Crystal record: In5N2P3 (Cm)

The starting structure is that of InP (F-43m), with 2/5 of the P replaced by N in one ordered arrangement.

We optimised the atoms and lattice with plane-wave r2SCAN in our DFT code, keeping the symmetry. For comparison we relaxed it with PBEsol (our DFT code) and the machine-learned potential SevenNet-l3i5.

Computing times, on virtual CPUs of a shared AMD EPYC server
Method | k-points | One run
r2SCAN (our DFT code) | 6×6×6 | 2.5 min on 1 CPU
r2SCAN (VASP) | 6×6×6 | not given
PBEsol (our DFT code) | 6×6×6 | 88 s on 1 CPU
r2SCAN-L (VASP) | 6×6×6 | not given
r2SCAN+D4 (our DFT code) | 6×6×6 | 1.7 min on 2 CPUs
HSE06 (our DFT code) | 4×4×4 | 83 s on 2 CPUs
HISS (our DFT code) | 4×4×4 | 65 s on 2 CPUs
SevenNet-l3i5 | n/a | under 1 s on 1 CPU
One run is the wall time to compute the 10-atom cell from scratch, at fixed geometry with those k-points, plus any analysis of its bands, orbitals and charges, which differs between methods.

The formation energy's elemental references include orthorhombic P. The hardness isn't simulated, but is estimated as 0.151 times the shear modulus, by Teter's empirical rule. In tests on known covalent crystals, that was typically within 20% of the measured hardness, and at times 50% off. It leaves out the hardening of real samples by alloying, dopants and other defects.

data_In5N2P3
_symmetry_space_group_name_H-M 'Cm'
_symmetry_Int_Tables_number 8
_cell_length_a 13.068
_cell_length_b 3.913
_cell_length_c 9.583
_cell_angle_alpha 90
_cell_angle_beta 120.45
_cell_angle_gamma 90
loop_
_atom_site_label
_atom_site_fract_x
_atom_site_fract_y
_atom_site_fract_z
N1 0.4063 0 0.8711
N2 0.9937 0 0.231
P1 0.7983 0 0.4605
P2 0.5969 0 0.6344
P3 0.1988 0 0.0474
In1 0.9855 0 0.9977
In2 0.8205 0 0.2123
In3 0.5764 0 0.3549
In4 0.4051 0 0.6424
In5 0.2187 0 0.7983

At 0 K, PBEsol finds no imaginary vibration at the zone centre.

Property | Method and value
Formation energy (eV/atom) | r2SCAN gives −0.159, PBEsol gives −0.031, SevenNet-l3i5 gives −0.020
Volume per atom (Å³) | r2SCAN gives 21.12, PBEsol gives 20.86, SevenNet-l3i5 gives 21.26
Bulk modulus (GPa) | PBEsol gives 84, SevenNet-l3i5 gives 72
Vickers hardness estimate (GPa) | PBEsol gives 5.5, SevenNet-l3i5 gives 4.3

It has no band gap in r2SCAN. The hybrid HISS in our DFT code disagrees on the band gap, giving 0.39 eV.